Computed properties of YNbSi4 (Amm2)

The starting structure is that of ZrSi2 (Cmcm), with Zr replaced by equal parts of Y and Nb in one ordered arrangement.

Method
We optimised the atoms and lattice with plane-wave PBE in Quantum ESPRESSO, keeping the symmetry. For comparison we relaxed it with the machine-learned potential PET-OMAD-S.

Computing times, on virtual CPUs of a shared server
Method | k-points | One run
PBE (Quantum ESPRESSO) | 9×9×9 | 1.7 min on 6 CPUs
PET-OMAD-S | n/a | under 1 s on 1 CPU
One run is the wall time to compute the 6-atom cell from scratch, at fixed geometry with those k-points, plus any analysis of its bands, orbitals and charges, which differs between methods.

The density of states is a broadened average over interpolated bands, and can be 20% or more from the value at the Fermi level itself. The orbitals' densities at the program's own Fermi level add up to more than the PBE density of states. Two such values in three are over 10% too low, and some by half.

Structure
The crystal is orthorhombic (Amm2). Its primitive cell in extended XYZ format, in Å:
6
Lattice="3.6687 0 0 0 3.671 0 0 1.8355 7.7088" pbc="T T T"
Si 0 1.835 0.967
Si 1.834 3.671 7.173
Si 1.834 1.835 3.682
Si 0 3.671 3.665
Y 0 1.835 6.019
Nb 1.834 3.671 1.619

Properties
Formation energy (eV/atom): PBE gives −0.485, PET-OMAD-S gives −0.586
Volume per atom (Å³): PBE gives 17.30, PET-OMAD-S gives 16.78
Bulk modulus (GPa): PET-OMAD-S gives 118
Density of states at E_F (states/eV per atom): PBE gives 0.20

It has no band gap in PBE, and the states at the Fermi level are mainly Nb d and Si p.

Stability
At 0 K, PET-OMAD-S finds no imaginary vibration in a supercell of 24 atoms.